Relaxed structures: AgAlTe2

In AgAlTe2, one Ag atom in 10 was replaced by Sc, Hf or Ir. All runs used one cell of 40 atoms, in which the atoms and the lattice relaxed.

Sc substituting for Ag in AgAlTe2 (I-42d), 1 in 10, spin-polarized, relaxed in r2SCAN:
{"group": "I-4", "cell": {"a": 14.315, "c": 12.148}, "sites": [["Ag", "2a", 0, 0, 0], ["Ag", "8g", 0.101, 0.2008, 0.7502], ["Ag", "8g", 0.102, 0.6996, 0.4993], ["Al", "2b", 0, 0, 0.5], ["Al", "2d", 0, 0.5, 0.75], ["Al", "8g", 0.0994, 0.7017, 0.9984], ["Al", "8g", 0.1001, 0.196, 0.2499], ["Sc", "2c", 0, 0.5, 0.25], ["Te", "8g", 0.0414, 0.3546, 0.8748], ["Te", "8g", 0.0461, 0.8418, 0.1253], ["Te", "8g", 0.0522, 0.8575, 0.6236], ["Te", "8g", 0.0603, 0.3423, 0.3769], ["Te", "8g", 0.2402, 0.7554, 0.8738]]}

Sc substituting for Ag in AgAlTe2 (I-42d), 1 in 10, spin-polarized, relaxed in PBEsol:
{"group": "I-4", "cell": {"a": 14.097, "c": 12.176}, "sites": [["Ag", "2a", 0, 0, 0], ["Ag", "8g", 0.1006, 0.2007, 0.7495], ["Ag", "8g", 0.1016, 0.6982, 0.4985], ["Al", "2b", 0, 0, 0.5], ["Al", "2d", 0, 0.5, 0.75], ["Al", "8g", 0.0995, 0.7025, 0.998], ["Al", "8g", 0.1, 0.1955, 0.2497], ["Sc", "2c", 0, 0.5, 0.25], ["Te", "8g", 0.0437, 0.3531, 0.8744], ["Te", "8g", 0.0476, 0.8447, 0.1255], ["Te", "8g", 0.0512, 0.8543, 0.6225], ["Te", "8g", 0.0586, 0.3434, 0.3768], ["Te", "8g", 0.2431, 0.7544, 0.8735]]}

Sc substituting for Ag in AgAlTe2 (I-42d), 1 in 10, spin-polarized, relaxed in r2SCAN+D3(BJ)-ATM:
{"group": "I-4", "cell": {"a": 14.246, "c": 12.087}, "sites": [["Ag", "2a", 0, 0, 0], ["Ag", "8g", 0.101, 0.201, 0.7502], ["Ag", "8g", 0.1019, 0.6996, 0.4992], ["Al", "2b", 0, 0, 0.5], ["Al", "2d", 0, 0.5, 0.75], ["Al", "8g", 0.0994, 0.7018, 0.9984], ["Al", "8g", 0.1, 0.196, 0.25], ["Sc", "2c", 0, 0.5, 0.25], ["Te", "8g", 0.0416, 0.3545, 0.8749], ["Te", "8g", 0.0463, 0.8421, 0.1254], ["Te", "8g", 0.052, 0.8572, 0.6236], ["Te", "8g", 0.0602, 0.3423, 0.377], ["Te", "8g", 0.2404, 0.7554, 0.8737]]}

Hf substituting for Ag in AgAlTe2 (I-42d), 1 in 10, spin-polarized, relaxed in r2SCAN:
{"group": "I-4", "cell": {"a": 14.281, "c": 12.194}, "sites": [["Ag", "2a", 0, 0, 0], ["Ag", "8g", 0.0994, 0.2, 0.7495], ["Ag", "8g", 0.1016, 0.6978, 0.4982], ["Al", "2b", 0, 0, 0.5], ["Al", "2d", 0, 0.5, 0.75], ["Al", "8g", 0.0992, 0.7025, 0.998], ["Al", "8g", 0.1004, 0.1967, 0.2488], ["Hf", "2c", 0, 0.5, 0.25], ["Te", "8g", 0.0415, 0.3542, 0.8743], ["Te", "8g", 0.0459, 0.8422, 0.1256], ["Te", "8g", 0.0539, 0.857, 0.6223], ["Te", "8g", 0.0595, 0.3447, 0.3748], ["Te", "8g", 0.2413, 0.7546, 0.8736]]}

Hf substituting for Ag in AgAlTe2 (I-42d), 1 in 10, spin-polarized, relaxed in PBEsol:
{"group": "I-4", "cell": {"a": 14.079, "c": 12.2}, "sites": [["Ag", "2a", 0, 0, 0], ["Ag", "8g", 0.0994, 0.2002, 0.7494], ["Ag", "8g", 0.1009, 0.6967, 0.4964], ["Al", "2b", 0, 0, 0.5], ["Al", "2d", 0, 0.5, 0.75], ["Al", "8g", 0.0989, 0.7031, 0.9978], ["Al", "8g", 0.1009, 0.1954, 0.249], ["Hf", "2c", 0, 0.5, 0.25], ["Te", "8g", 0.0441, 0.3531, 0.8744], ["Te", "8g", 0.0472, 0.8448, 0.1261], ["Te", "8g", 0.052, 0.8535, 0.621], ["Te", "8g", 0.0585, 0.3458, 0.3744], ["Te", "8g", 0.2436, 0.7534, 0.8735]]}

Hf substituting for Ag in AgAlTe2 (I-42d), 1 in 10, spin-polarized, relaxed in r2SCAN+D3(BJ)-ATM:
{"group": "I-4", "cell": {"a": 14.216, "c": 12.128}, "sites": [["Ag", "2a", 0, 0, 0], ["Ag", "8g", 0.0997, 0.2001, 0.7494], ["Ag", "8g", 0.1014, 0.6976, 0.4979], ["Al", "2b", 0, 0, 0.5], ["Al", "2d", 0, 0.5, 0.75], ["Al", "8g", 0.0991, 0.7025, 0.9982], ["Al", "8g", 0.1004, 0.1963, 0.2489], ["Hf", "2c", 0, 0.5, 0.25], ["Te", "8g", 0.0417, 0.3541, 0.8743], ["Te", "8g", 0.0461, 0.8425, 0.1258], ["Te", "8g", 0.0535, 0.8566, 0.6222], ["Te", "8g", 0.0596, 0.3444, 0.3748], ["Te", "8g", 0.2413, 0.7547, 0.8737]]}

Ir substituting for Ag in AgAlTe2 (I-42d), 1 in 10, relaxed in r2SCAN:
{"group": "I-4", "cell": {"a": 14.298, "c": 11.862}, "sites": [["Ag", "2a", 0, 0, 0], ["Ag", "8g", 0.0926, 0.6978, 0.4883], ["Ag", "8g", 0.0994, 0.2033, 0.7509], ["Al", "2b", 0, 0, 0.5], ["Al", "2d", 0, 0.5, 0.75], ["Al", "8g", 0.0962, 0.696, 0.0111], ["Al", "8g", 0.1061, 0.1949, 0.2442], ["Ir", "2c", 0, 0.5, 0.25], ["Te", "8g", 0.043, 0.3569, 0.8801], ["Te", "8g", 0.0451, 0.8433, 0.1276], ["Te", "8g", 0.0534, 0.8555, 0.6214], ["Te", "8g", 0.0579, 0.3502, 0.3509], ["Te", "8g", 0.2378, 0.7494, 0.883]]}

Ir substituting for Ag in AgAlTe2 (I-42d), 1 in 10, relaxed in PBEsol:
{"group": "I-4", "cell": {"a": 14.104, "c": 11.873}, "sites": [["Ag", "2a", 0, 0, 0], ["Ag", "8g", 0.0941, 0.6981, 0.489], ["Ag", "8g", 0.1003, 0.2038, 0.7516], ["Al", "2b", 0, 0, 0.5], ["Al", "2d", 0, 0.5, 0.75], ["Al", "8g", 0.0966, 0.6954, 0.0116], ["Al", "8g", 0.1061, 0.1934, 0.2448], ["Ir", "2c", 0, 0.5, 0.25], ["Te", "8g", 0.045, 0.3558, 0.8803], ["Te", "8g", 0.0466, 0.8455, 0.1276], ["Te", "8g", 0.0506, 0.8525, 0.6212], ["Te", "8g", 0.0547, 0.3494, 0.3519], ["Te", "8g", 0.2398, 0.7486, 0.8824]]}

Ir substituting for Ag in AgAlTe2 (I-42d), 1 in 10, relaxed in r2SCAN+D3(BJ)-ATM:
{"group": "I-4", "cell": {"a": 14.237, "c": 11.794}, "sites": [["Ag", "2a", 0, 0, 0], ["Ag", "8g", 0.0923, 0.6979, 0.4879], ["Ag", "8g", 0.0996, 0.2036, 0.7511], ["Al", "2b", 0, 0, 0.5], ["Al", "2d", 0, 0.5, 0.75], ["Al", "8g", 0.0961, 0.6959, 0.0115], ["Al", "8g", 0.1064, 0.1943, 0.244], ["Ir", "2c", 0, 0.5, 0.25], ["Te", "8g", 0.0433, 0.357, 0.8804], ["Te", "8g", 0.0452, 0.8435, 0.1278], ["Te", "8g", 0.053, 0.8551, 0.6213], ["Te", "8g", 0.058, 0.3497, 0.3506], ["Te", "8g", 0.2379, 0.7492, 0.8834]]}
